Relaxed structures: Ga4As3Sb

One point defect at a time was put into Ga4As3Sb: Ga vacancy (next to 4 As); As vacancy (site 1 of 2); As vacancy (site 2 of 2). The perfect cell has 32 atoms. Its lattice was held, and the atoms relaxed.

Ga4As3Sb (Pmm2), relaxed in r2SCAN:
{"group": "Pmm2", "cell": {"a": 4.092, "b": 8.193, "c": 5.771}, "sites": [["As", "1a", 0, 0, 0.7508], ["As", "2h", 0.5, 0.2421, 0.2503], ["Ga", "1c", 0.5, 0, 0.5085], ["Ga", "1d", 0.5, 0.5, 0.4734], ["Ga", "2g", 0, 0.2369, 0.0085], ["Sb", "1b", 0, 0.5, 0.7498]]}

A neutral Ga vacancy (next to 4 As) in Ga4As3Sb (Pmm2), 32-atom cell, spin-polarized, relaxed in r2SCAN:
{"group": "Fmm2", "cell": {"a": 16.369, "b": 16.385, "c": 11.543}, "sites": [["As", "8c", 0, 0.1193, 0.7516], ["As", "8c", 0, 0.1218, 0.2482], ["As", "8d", 0.1157, 0, 0.0112], ["As", "8d", 0.125, 0, 0.4979], ["As", "16e", 0.2494, 0.12, 0.7484], ["Ga", "4a", 0, 0, 0.6195], ["Ga", "8b", 0.25, 0.25, 0.1393], ["Ga", "8c", 0, 0.249, 0.6416], ["Ga", "8d", 0.2466, 0, 0.1137], ["Ga", "16e", 0.1248, 0.1181, 0.3674], ["Ga", "16e", 0.1254, 0.1128, 0.8744], ["Sb", "16e", 0.1243, 0.249, 0.998]]}

A neutral Ga vacancy (next to 4 As) in Ga4As3Sb (Pmm2), 32-atom cell, spin-polarized, relaxed in PBEsol (doubtful):
{"group": "Fmm2", "cell": {"a": 16.336, "b": 16.365, "c": 11.517}, "sites": [["As", "8c", 0, 0.1099, 0.2355], ["As", "8c", 0, 0.1205, 0.7525], ["As", "8d", 0.1107, 0, 0.0159], ["As", "8d", 0.1254, 0, 0.4979], ["As", "16e", 0.2497, 0.1196, 0.2499], ["Ga", "4a", 0, 0, 0.6201], ["Ga", "8b", 0.25, 0.25, 0.1409], ["Ga", "8c", 0, 0.2469, 0.1475], ["Ga", "8d", 0.2452, 0, 0.1129], ["Ga", "16e", 0.1204, 0.1179, 0.365], ["Ga", "16e", 0.1259, 0.1117, 0.8758], ["Sb", "16e", 0.1234, 0.2494, 0.9976]]}

A neutral As vacancy (site 1 of 2) in Ga4As3Sb (Pmm2), 32-atom cell, relaxed in r2SCAN:
31
Lattice="-8.1846 0 -5.7714 8.1846 0 -5.7714 0 -8.1926 -5.7714" pbc="T T T"
As -0.042 -8.14 -15.875
Ga -2.112 -8.148 -14.47
As -2.088 -6.161 -12.987
Ga 0.12 -6.091 -11.841
Ga 3.972 -6.091 -11.841
Ga -4.126 -6.153 -11.558
Ga 0.023 -1.912 -11.608
As 0.041 -8.07 -10.215
As 4.051 -8.07 -10.215
As -4.05 -8.14 -10.104
Sb -0.013 -4.075 -10.133
Sb 4.105 -4.075 -10.133
Sb -4.269 -4.101 -9.93
Ga 2.046 -0.369 -8.928
Ga -1.98 -8.148 -8.699
Ga -2.075 -4.085 -8.534
Ga 2.046 -4.146 -8.538
Ga 6.167 -4.085 -8.534
Ga -6.138 -4.626 -7.885
As -2.004 -6.161 -7.215
As 2.046 -6.248 -7.227
As -6.138 -2.071 -7.241
As -2.042 -1.979 -7.209
As 2.046 -2.045 -7.171
As 6.134 -1.979 -7.209
Ga 0.034 -6.153 -5.787
Ga -4.116 -1.912 -5.836
Ga 0 -1.94 -5.753
Ga 4.092 -1.94 -5.753
Sb 0.177 -4.101 -4.158
Ga 2.046 -0.045 -2.991

A neutral As vacancy (site 1 of 2) in Ga4As3Sb (Pmm2), 32-atom cell, relaxed in PBEsol:
31
Lattice="-8.1679 0 -5.7585 8.1679 0 -5.7585 0 -8.1825 -5.7585" pbc="T T T"
As -0.045 -8.121 -15.842
Ga -2.11 -8.136 -14.438
As -2.082 -6.148 -12.957
Ga 0.134 -6.085 -11.828
Ga 3.95 -6.085 -11.828
Ga 0.034 -1.903 -11.587
Ga -4.122 -6.129 -11.527
As 0.041 -8.051 -10.199
As 4.043 -8.051 -10.199
As -4.039 -8.121 -10.084
Sb -0.018 -4.071 -10.119
Sb 4.101 -4.071 -10.119
Sb -4.307 -4.086 -9.891
Ga 2.042 -0.342 -8.893
Ga -1.974 -8.136 -8.68
Ga -2.09 -4.08 -8.524
Ga 2.042 -4.144 -8.522
Ga 6.174 -4.08 -8.524
Ga -6.126 -4.696 -7.791
As 2.042 -6.25 -7.216
As -2.002 -6.148 -7.198
As -6.126 -2.097 -7.249
As -2.04 -1.978 -7.195
As 2.042 -2.047 -7.156
As 6.123 -1.978 -7.195
Ga 0.038 -6.129 -5.769
Ga -4.118 -1.903 -5.828
Ga 0.001 -1.937 -5.742
Ga 4.083 -1.937 -5.742
Sb 0.223 -4.086 -4.132
Ga 2.042 -0.055 -2.992

A neutral As vacancy (site 2 of 2) in Ga4As3Sb (Pmm2), 32-atom cell, spin-polarized, relaxed in r2SCAN:
{"group": "Fmm2", "cell": {"a": 16.369, "b": 16.385, "c": 11.543}, "sites": [["As", "4a", 0, 0, 0.6245], ["As", "8d", 0.2448, 0, 0.122], ["As", "16e", 0.1232, 0.1197, 0.8718], ["As", "16e", 0.1248, 0.1235, 0.3791], ["Ga", "8c", 0, 0.0836, 0.9939], ["Ga", "8c", 0, 0.1245, 0.5011], ["Ga", "8d", 0.1255, 0, 0.2564], ["Ga", "8d", 0.1284, 0, 0.7422], ["Ga", "16e", 0.1214, 0.2497, 0.2615], ["Ga", "16e", 0.2466, 0.1196, 0.9947], ["Sb", "8b", 0.25, 0.25, 0.1277], ["Sb", "8c", 0, 0.2323, 0.1179]]}

A neutral As vacancy (site 2 of 2) in Ga4As3Sb (Pmm2), 32-atom cell, spin-polarized, relaxed in PBEsol:
{"group": "Fmm2", "cell": {"a": 16.336, "b": 16.365, "c": 11.517}, "sites": [["As", "4a", 0, 0, 0.6251], ["As", "8d", 0.2445, 0, 0.1225], ["As", "16e", 0.1227, 0.1197, 0.8728], ["As", "16e", 0.1244, 0.123, 0.3782], ["Ga", "8c", 0, 0.0835, 0.9973], ["Ga", "8c", 0, 0.1242, 0.5009], ["Ga", "8d", 0.1221, 0, 0.2525], ["Ga", "8d", 0.1285, 0, 0.7428], ["Ga", "16e", 0.1211, 0.2497, 0.2619], ["Ga", "16e", 0.2469, 0.1193, 0.9943], ["Sb", "8b", 0.25, 0.25, 0.1277], ["Sb", "8c", 0, 0.2325, 0.1171]]}
